Relaxed structures: ZrSnS4

Sheets with different numbers of (100) layers were taken from layered ZrSnS4, stacked as in the bulk. Indices refer to the conventional cell of the ordered crystal (P2/m). On the hexagonal axes of the simpler crystal in which Sn and Zr aren't told apart, (100) is of the type {0001}. Each sheet stands free in vacuum, and its atoms and in-plane lattice relaxed.

ZrSnS4 (P2/m), relaxed in optB88-vdW (CP2K):
{"group": "P2/m", "cell": {"a": 5.795, "b": 3.693, "c": 6.516, "beta": 91.9}, "sites": [["S", "2m", 0.2543, 0, 0.6621], ["S", "2n", 0.254, 0.5, 0.1738], ["Sn", "1a", 0, 0, 0], ["Zr", "1f", 0, 0.5, 0.5]]}

A sheet of ZrSnS4 (P2/m), 1 layer, relaxed in r2SCAN+rVV10 (our DFT code):
6
Lattice="3.6561 0 0 0 6.4151 0 0 0 15.9544" pbc="T T F"
S 0 2.167 6.519
S 1.828 5.385 6.522
Sn 0 0 7.977
Zr 1.828 3.208 7.977
S 1.828 1.03 9.433
S 0 4.248 9.435

A sheet of ZrSnS4 (P2/m), 1 layer, relaxed in rVV10 (our DFT code):
6
Lattice="3.7026 0 0 0 6.5149 0 0 0 15.9544" pbc="T T F"
S 0 2.227 6.501
S 1.851 5.454 6.498
Sn 0 0 7.977
Zr 1.851 3.257 7.977
S 1.851 1.061 9.457
S 0 4.288 9.453

A sheet of ZrSnS4 (P2/m), 1 layer, relaxed in optB88-vdW (CP2K):
6
Lattice="3.6859 0 0 0 6.4801 0 0 0 15.9544" pbc="T T F"
S 0 2.232 6.502
S 1.843 5.415 6.498
Sn 0 0 7.977
Zr 1.843 3.24 7.977
S 1.843 1.065 9.456
S 0 4.248 9.452

A sheet of ZrSnS4 (P2/m), 2 layers, relaxed in r2SCAN+rVV10 (our DFT code):
12
Lattice="3.6562 0 0 0 6.4155 0 0 0 21.7595" pbc="T T F"
S 0 2.154 6.452
S 1.828 5.358 6.454
Zr 1.828 3.184 7.923
Sn 0 6.4 7.898
S 1.828 1.004 9.362
S 0 4.228 9.374
S 0 1.992 12.386
S 1.828 5.216 12.397
Zr 1.828 3.036 13.836
Sn 0 6.235 13.861
S 1.828 0.861 15.305
S 0 4.065 15.307

A sheet of ZrSnS4 (P2/m), 2 layers, relaxed in rVV10 (our DFT code):
12
Lattice="3.704 0 0 0 6.5225 0 0 0 21.7595" pbc="T T F"
S 0 2.234 6.476
S 1.852 5.449 6.473
Sn 0 0.003 7.939
Zr 1.852 3.253 7.963
S 1.852 1.052 9.427
S 0 4.287 9.433
S 0 2.036 12.326
S 1.852 5.271 12.333
Zr 1.852 3.07 13.796
Sn 0 6.32 13.821
S 1.852 0.875 15.286
S 0 4.09 15.284

A sheet of ZrSnS4 (P2/m), 2 layers, relaxed in optB88-vdW (CP2K):
12
Lattice="3.6889 0 0 0 6.4898 0 0 0 21.7595" pbc="T T F"
S 0 2.251 6.487
S 1.844 5.419 6.48
Sn 0 0.017 7.941
Zr 1.844 3.248 7.977
S 1.844 1.065 9.432
S 0 4.257 9.441
S 0 2.034 12.319
S 1.844 5.226 12.327
Zr 1.844 3.043 13.783
Sn 0 6.275 13.819
S 1.844 0.873 15.279
S 0 4.041 15.273

A sheet of ZrSnS4 (P2/m), 3 layers, relaxed in r2SCAN+rVV10 (our DFT code):
18
Lattice="3.6562 0 0 0 6.4159 0 0 0 27.5646" pbc="T T F"
S 0 2.166 6.391
S 1.828 5.369 6.392
Sn 0 6.413 7.834
Zr 1.828 3.194 7.864
S 1.828 1.013 9.301
S 0 4.239 9.312
S 0 1.979 12.319
S 1.828 5.19 12.33
Zr 1.828 3.012 13.782
Sn 0 6.22 13.782
S 1.828 0.835 15.235
S 0 4.045 15.246
S 0 1.785 18.252
S 1.828 5.011 18.264
Zr 1.828 2.831 19.7
Sn 0 6.028 19.731
S 1.828 0.656 21.173
S 0 3.858 21.174

A sheet of ZrSnS4 (P2/m), 3 layers, relaxed in rVV10 (our DFT code):
18
Lattice="3.7051 0 0 0 6.5253 0 0 0 27.5646" pbc="T T F"
S 0 2.224 6.461
S 1.853 5.44 6.457
Zr 1.853 3.245 7.948
Sn 0 6.519 7.921
S 1.853 1.042 9.41
S 0 4.279 9.417
S 0 2.041 12.301
S 1.853 5.262 12.308
Zr 1.853 3.064 13.782
Sn 0 6.326 13.782
S 1.853 0.865 15.256
S 0 4.086 15.264
S 0 1.848 18.148
S 1.853 5.085 18.155
Zr 1.853 2.882 19.616
Sn 0 6.133 19.644
S 1.853 0.687 21.107
S 0 3.903 21.104

A sheet of ZrSnS4 (P2/m), 3 layers, relaxed in optB88-vdW (CP2K):
18
Lattice="3.6912 0 0 0 6.5006 0 0 0 27.5646" pbc="T T F"
S 0 2.24 6.497
S 1.846 5.436 6.504
Zr 1.846 3.249 7.957
Sn 0 6.497 7.99
S 0 4.256 9.443
S 1.846 1.083 9.452
S 0 2.049 12.307
S 1.846 5.225 12.31
Zr 1.846 3.052 13.782
Sn 0 6.302 13.782
S 1.846 0.879 15.255
S 0 4.055 15.258
S 0 1.848 18.121
S 1.846 5.021 18.112
Zr 1.846 2.855 19.608
Sn 0 6.107 19.575
S 1.846 0.668 21.061
S 0 3.864 21.068

A sheet of ZrSnS4 (P2/m), 5 layers, relaxed in r2SCAN+rVV10 (our DFT code):
30
Lattice="3.6565 0 0 0 6.4166 0 0 0 39.1748" pbc="T T F"
S 0 2.136 6.277
S 1.828 5.34 6.279
Zr 1.828 3.165 7.749
Sn 0 6.384 7.721
S 1.828 0.984 9.187
S 0 4.21 9.198
S 0 1.963 12.202
S 1.828 5.173 12.213
Zr 1.828 2.996 13.666
Sn 0 6.205 13.665
S 1.828 0.818 15.118
S 0 4.03 15.129
S 0 1.783 18.124
S 1.828 4.994 18.135
Zr 1.828 2.817 19.587
Sn 0 6.025 19.587
S 1.828 0.639 21.04
S 0 3.85 21.051
S 0 1.604 24.046
S 1.828 4.815 24.057
Zr 1.828 2.637 25.508
Sn 0 5.845 25.51
S 1.828 0.46 26.961
S 0 3.671 26.972
S 0 1.423 29.977
S 1.828 4.649 29.988
Zr 1.828 2.469 31.426
Sn 0 5.667 31.454
S 1.828 0.293 32.896
S 0 3.497 32.898

A sheet of ZrSnS4 (P2/m), 5 layers, relaxed in rVV10 (our DFT code):
30
Lattice="3.7061 0 0 0 6.5339 0 0 0 39.1748" pbc="T T F"
S 0 2.211 6.46
S 1.853 5.433 6.458
Zr 1.853 3.235 7.943
Sn 0 6.514 7.922
S 1.853 1.034 9.409
S 0 4.272 9.413
S 0 2.011 12.29
S 1.853 5.241 12.298
Zr 1.853 3.042 13.761
Sn 0 6.304 13.777
S 1.853 0.848 15.244
S 0 4.066 15.248
S 0 1.84 18.109
S 1.853 5.064 18.114
Zr 1.853 2.868 19.587
Sn 0 6.135 19.587
S 1.853 0.673 21.061
S 0 3.896 21.065
S 0 1.671 23.927
S 1.853 4.888 23.931
Zr 1.853 2.695 25.414
Sn 0 5.967 25.397
S 1.853 0.496 26.877
S 0 3.725 26.885
S 0 1.465 29.762
S 1.853 4.702 29.766
Zr 1.853 2.501 31.231
Sn 0 5.757 31.252
S 1.853 0.304 32.716
S 0 3.525 32.715

A sheet of ZrSnS4 (P2/m), 5 layers, relaxed in optB88-vdW (CP2K):
30
Lattice="3.6918 0 0 0 6.5069 0 0 0 39.1748" pbc="T T F"
S 0 2.21 6.505
S 1.846 5.398 6.506
Zr 1.846 3.218 7.975
Sn 0 6.476 7.979
S 1.846 1.045 9.453
S 0 4.23 9.451
S 0 2.028 12.313
S 1.846 5.219 12.32
Zr 1.846 3.04 13.772
Sn 0 6.284 13.806
S 1.846 0.872 15.264
S 0 4.039 15.263
S 0 1.851 18.113
S 1.846 5.03 18.115
Zr 1.846 2.856 19.587
Sn 0 6.11 19.587
S 1.846 0.683 21.06
S 0 3.862 21.061
S 0 1.674 23.912
S 1.846 4.841 23.911
Zr 1.846 2.673 25.403
Sn 0 5.936 25.369
S 1.846 0.494 26.855
S 0 3.685 26.861
S 0 1.483 29.724
S 1.846 4.668 29.722
Zr 1.846 2.495 31.199
Sn 0 5.744 31.196
S 1.846 0.314 32.669
S 0 3.503 32.669
